Relaxed structures: KMgBi

Films of KMgBi with (100) faces were cut to different thicknesses. Each has the bulk's composition, and bare surfaces. Indices refer to the conventional cell of the ordered crystal (P4/nmm). The in-plane lattice was held at the bulk's, and all atoms relaxed.

The (100) surface of KMgBi (P4/nmm), 4.9 Å film, relaxed in r2SCAN (VASP):
6
Lattice="4.8992 0 0 0 8.3944 0 0 0 15.4352" pbc="T T F"
K 0 3.114 6.186
Bi 0 6.502 6.859
Mg 2.45 7.96 6.857
Mg 0 0.435 8.578
Bi 2.45 1.892 8.576
K 2.45 5.281 9.249

The (100) surface of KMgBi (P4/nmm), 4.9 Å film, relaxed in PBEsol (VASP):
6
Lattice="4.8701 0 0 0 8.3491 0 0 0 15.4352" pbc="T T F"
K 0 3.073 6.233
Bi 0 6.456 6.835
Mg 2.435 7.947 6.831
Mg 0 0.402 8.604
Bi 2.435 1.894 8.6
K 2.435 5.276 9.202

The (100) surface of KMgBi (P4/nmm), 7.3 Å film, relaxed in r2SCAN (VASP):
9
Lattice="4.8992 0 0 0 8.3944 0 0 0 17.8705" pbc="T T F"
Bi 0 6.848 6.338
K 0 2.989 6.42
Mg 2.45 8.159 6.77
Bi 2.45 1.821 8.935
K 2.45 5.4 8.935
Mg 0 8.335 8.935
Mg 2.45 8.159 11.101
K 0 2.989 11.45
Bi 0 6.848 11.532

The (100) surface of KMgBi (P4/nmm), 7.3 Å film, relaxed in PBEsol (VASP):
9
Lattice="4.8701 0 0 0 8.3491 0 0 0 17.8705" pbc="T T F"
Bi 0 6.789 6.334
K 0 2.971 6.466
Mg 2.435 8.13 6.767
Bi 2.435 1.829 8.935
K 2.435 5.394 8.935
Mg 0 8.268 8.935
Mg 2.435 8.13 11.103
K 0 2.971 11.405
Bi 0 6.789 11.536

The (100) surface of KMgBi (P4/nmm), 9.7 Å film, relaxed in r2SCAN (VASP):
12
Lattice="4.8992 0 0 0 8.3944 0 0 0 20.3057" pbc="T T F"
K 0 2.891 6.384
Bi 0 6.564 6.516
Mg 2.45 7.953 6.753
Bi 2.45 1.679 8.793
Mg 0 8.303 8.91
K 2.45 5.353 9.081
K 0 3.041 11.224
Mg 2.45 0.092 11.396
Bi 0 6.715 11.513
Mg 0 0.442 13.553
Bi 2.45 1.83 13.79
K 2.45 5.503 13.921

The (100) surface of KMgBi (P4/nmm), 9.7 Å film, relaxed in PBEsol (VASP):
12
Lattice="4.8701 0 0 0 8.3491 0 0 0 20.3057" pbc="T T F"
K 0 2.883 6.437
Bi 0 6.515 6.529
Mg 2.435 7.936 6.758
Bi 2.435 1.698 8.806
Mg 0 8.256 8.919
K 2.435 5.344 9.079
K 0 3.006 11.227
Mg 2.435 0.093 11.387
Bi 0 6.651 11.5
Mg 0 0.413 13.548
Bi 2.435 1.834 13.777
K 2.435 5.466 13.869

The (100) surface of KMgBi (P4/nmm), 12.2 Å film, relaxed in r2SCAN (VASP):
15
Lattice="4.8992 0 0 0 8.3944 0 0 0 22.7409" pbc="T T F"
K 0 3.007 6.402
Bi 0 6.757 6.397
Mg 2.45 8.11 6.739
Bi 2.45 1.787 8.867
Mg 0 8.388 8.871
K 2.45 5.435 8.987
Mg 2.45 0.052 11.37
K 0 2.943 11.37
Bi 0 6.768 11.37
K 2.45 5.435 13.754
Bi 2.45 1.787 13.874
Mg 0 8.388 13.87
Mg 2.45 8.11 16.002
K 0 3.007 16.339
Bi 0 6.757 16.344

The (100) surface of KMgBi (P4/nmm), 12.2 Å film, relaxed in PBEsol (VASP):
15
Lattice="4.8701 0 0 0 8.3491 0 0 0 22.7409" pbc="T T F"
Bi 0 6.7 6.413
K 0 2.991 6.465
Mg 2.435 8.084 6.754
Bi 2.435 1.797 8.888
Mg 0 8.332 8.884
K 2.435 5.422 8.995
Mg 2.435 0.047 11.37
K 0 2.918 11.37
Bi 0 6.702 11.37
K 2.435 5.422 13.746
Bi 2.435 1.797 13.853
Mg 0 8.332 13.856
Mg 2.435 8.084 15.987
K 0 2.991 16.276
Bi 0 6.7 16.328
